Orthorhombic LuCr2Fe10 from first principles

The starting structure is Materials Project mp-1222431.

VASP relaxed the atoms and the lattice in PBE, with PBE PAW potentials (Cr_pv, Fe_pv, Lu_3), a 520 eV cutoff, Gaussian smearing of 0.1 eV and 6×6×6 k-points along the computed cell's own vectors. The spins are collinear and spin–orbit coupling is left out, so no moment has an orbital part. An atom's moment is the part within a sphere round it, so the atoms' moments needn't add up to the cell's. In a test, such moments on V to Ni lay typically 0.2 to 0.4 μB from measured ordered moments.

Computing times, on virtual CPUs of a shared server
Method | k-points | Work | Runs | Total CPU time
PBE (VASP) | 6×6×6 | 1 cell of 13 atoms, relaxed | 6 | 55 h
A total includes any relaxation, mostly from another method's geometry, and further runs for band edges, spin states, other properties or references, whose cells and meshes can differ.

The PBE formation energy is against the pure elements, each relaxed by the same method, and has no fitted corrections. In a test on known compounds, such values lay typically 0.05 eV per atom from measured enthalpies, and over 0.18 in one case of ten. It doesn't show whether the crystal is stable against other compounds.

Property | Method and value
Net spin moment of the 13-atom cell | PBE gives 17.00 μB
Formation energy | PBE gives −0.014 eV/atom
Volume | PBE gives 12.43 Å³ per atom

In PBE the state given has antiparallel spins that don't cancel, and no gap or one of under 0.1 eV. Its spins started with sizes of 3 μB on Cr and 3 μB on Fe. The crystal was first relaxed from a start with parallel spins, and one other pattern of signs was then tried at that geometry. That ended with much the same moments as the first. An order that wasn't tried may lie lower. The relaxation kept the symmetry of the atoms and their starting spins. Any distortions of under 0.02 Å were then averaged out.

The crystal is orthorhombic (Immm). Its 13-atom cell in POSCAR format:
LuCr2Fe10
1.0
-2.3273 4.1432 4.1889
2.3273 -4.1432 4.1889
2.3273 4.1432 -4.1889
Cr Fe Lu
2 10 1
Direct
0.3687 0.3687 0
0.6313 0.6313 0
0.7791 0.5 0.2791
0.2209 0.5 0.7209
0.7717 0.2717 0.5
0.2283 0.7283 0.5
0 0.5 0
0 0 0.5
0.5 0 0
0.5 0.5 0.5
0.3578 0 0.3578
0.6422 0 0.6422
0 0 0

Spin moments in μB, in the same order of atoms:
PBE: −0.90 −0.90 1.98 1.98 1.99 1.99 1.71 1.71 1.71 1.71 2.35 2.35 −0.29